Computed properties of SrAgF4 (I4/mcm)

SrAgF4 was built from CaAgF4 (I4/mcm; itself a constructed crystal) by replacing Ca by Sr.

How was it computed?
Structure relaxed by r2SCAN in our DFT code. Relaxed separately: the hybrid HSE06 (our DFT code) and PBEsol (our DFT code).

Computing times, on virtual CPUs of a shared Intel Xeon server
Method | k-points | One run
r2SCAN (our DFT code) | 8×8×8 | 2.2 min on 1 CPU
PBEsol (our DFT code) | 8×8×8 | 1.7 min on 1 CPU
SCAN+rVV10 (VASP) | 8×8×8 | not given
r2SCAN+SOC (our DFT code) | 8×8×8 | 2.8 min on 2 CPUs
HSE06 (our DFT code) | 8×8×8 | 66 s on 16 CPUs
One run is the wall time to compute the 12-atom cell from scratch, at fixed geometry with those k-points, plus any analysis of its bands, orbitals and charges, which differs between methods.

HSE06 tends to make a metal's bands too wide and its moments too large, so a GGA is often nearer to measurement. The density of states is a broadened average over interpolated bands, and can be 20% or more from the value at the Fermi level itself.

What does the calculation predict?
Property | Method and value
Formation energy (eV/atom) | r2SCAN gives −2.750, HSE06 gives −2.528, PBEsol gives −2.509
Volume per atom (Å³) | r2SCAN gives 15.42, HSE06 gives 15.72, PBEsol gives 15.28
Bulk modulus (GPa) | PBEsol gives 65
Density of states within 0.4 eV of E_F (states/eV per atom) | r2SCAN gives 0.45, HSE06 gives 0.44, PBEsol gives 0.45

It has no band gap in r2SCAN, and the states at the Fermi level are mainly Ag d and F p. It has none in HSE06 either.

What has been measured?
The measured lattice constant a is 5.73 Å (Odenthal et al., 1971), while r2SCAN gives 5.775 Å. The measured lattice constant c is 11.12 Å (Odenthal et al., 1971), while r2SCAN gives 11.099 Å. The measured volume per atom is 15.21 Å³ (Odenthal et al., 1971), while r2SCAN gives 15.42 Å³.

What is known of its stability?
At 0 K, r2SCAN finds no imaginary vibration at the zone centre.

Where are the atoms?
The crystal is tetragonal (I4/mcm). Its primitive cell in fractional coordinates:
a, b, c = 6.89, 6.89, 6.89 Å; α, β, γ = 130.45°, 130.45°, 72.69°
F 0.8165 0.3165 0.8727
F 0.1835 0.6835 0.1273
F 0.3165 0.4438 0.5
F 0.6835 0.5562 0.5
F 0.4438 0.9438 0.1273
F 0.5562 0.0562 0.8727
F 0.9438 0.8165 0.5
F 0.0562 0.1835 0.5
Sr 0.25 0.25 0
Sr 0.75 0.75 0
Ag 0.5 0 0.5
Ag 0 0.5 0.5